MgZnRh2N2 (P4/mmm)

MgZnRh2N2 was derived from CaRhN (P4/mmm) by replacing 50% of the Ca by Mg in an ordered pattern, then replacing Ca by Zn.

Method
Our DFT code relaxed the cell in PBEsol, with our DFT code's soft PAW datasets, plane waves to 420 eV, Gaussian smearing of 0.1 eV. A copy was also relaxed with the hybrid HSE06 (our DFT code), the machine-learned potential PET-OMAD-S and the hybrid HSE12s (our DFT code).

Computing times, on virtual CPUs of a shared AMD EPYC server
Method | k-points | One run
PBEsol (our DFT code) | 7×7×9 | 17 s on 1 CPU
r2SCAN (our DFT code) | 7×7×9 | 14 s on 1 CPU
HSE06 (our DFT code) | 6×6×7 | 37 s on 2 CPUs
HSE12s (our DFT code) | 6×6×7 | 36 s on 2 CPUs
RPA@r2SCAN (VASP) | n/a | not given
PET-OMAD-S | n/a | under 1 s on 1 CPU
One run is the wall time to compute the 6-atom cell from scratch, at fixed geometry with those k-points, plus any analysis of its bands, orbitals and charges, which differs between methods. The RPA's time for a cell covers about twenty starts of its program, on the primitive cell and several k-meshes, which count as one run.

HSE06 tends to make a metal's bands too wide and its moments too large, so a GGA is often nearer to measurement. HSE12s tends to make a metal's bands too wide and its moments too large, so a GGA is often nearer to measurement. HSE12s is a refit of the screened hybrid HSE06, with more exact exchange of half the range. The density of states is a broadened average over interpolated bands, and can be 20% or more from the value at the Fermi level itself.

Structure
Tetragonal, P4/mmm (No. 123), with a = 4.289 Å, c = 3.848 Å
N 2f (0, 1/2, 0)
Mg 1a (0, 0, 0)
Zn 1c (1/2, 1/2, 0)
Rh 2e (0, 1/2, 1/2)

Properties
Property | PBEsol | HSE06 | PET-OMAD-S | HSE12s
Formation energy (eV/atom) | −0.050 | −0.009 | −0.100 | n/a
Volume per atom (Å³) | 11.80 | 11.93 | 11.67 | 11.81
Bulk modulus (GPa) | 173 | 164 | 178 | 173
Density of states at E_F (states/eV per atom) | 0.64 | 0.46 | n/a | 0.49
Shear modulus (GPa) | 67 | 65 | 82 | 71
Debye temperature from elasticity (K) | 435 | 429 | 478 | 449
Highest phonon at Γ (cm⁻¹) | 748 | 750 | 677 | 735

It has no band gap in PBEsol, and the states at the Fermi level are mainly Rh d. It has none in HSE06 or HSE12s either. Local-orbital WC in the program SIESTA disagrees on the formation energy, giving −0.256 eV/atom.

Stability
At 0 K, PBEsol finds a vibration that is very soft or unstable, though SG4 in the program VASP finds no imaginary vibration at the zone centre. The RPA's numerical error is about 5 meV per atom in a crystal with a clear gap and 15 in one without, or at times three times that, so it doesn't resolve smaller differences. In RPA@r2SCAN (VASP), at the PBEsol geometry and so with some strain energy, this crystal's formation energy from the elements is 0.012 eV/atom.